Relaxed structures: ZnSe

Hydrostatic pressure was applied to ZnSe. The atoms and the lattice relaxed at each pressure.

ZnSe (F-43m), at 2 GPa, relaxed in PBE (VASP):
{"group": "F-43m", "cell": {"a": 5.675}, "sites": [["Se", "4d", 0.25, 0.25, 0.75], ["Zn", "4a", 0, 0, 0]]}

ZnSe (F-43m), at 3 GPa, relaxed in PBEsol (Quantum ESPRESSO):
{"group": "F-43m", "cell": {"a": 5.553}, "sites": [["Se", "4d", 0.25, 0.25, 0.75], ["Zn", "4a", 0, 0, 0]]}
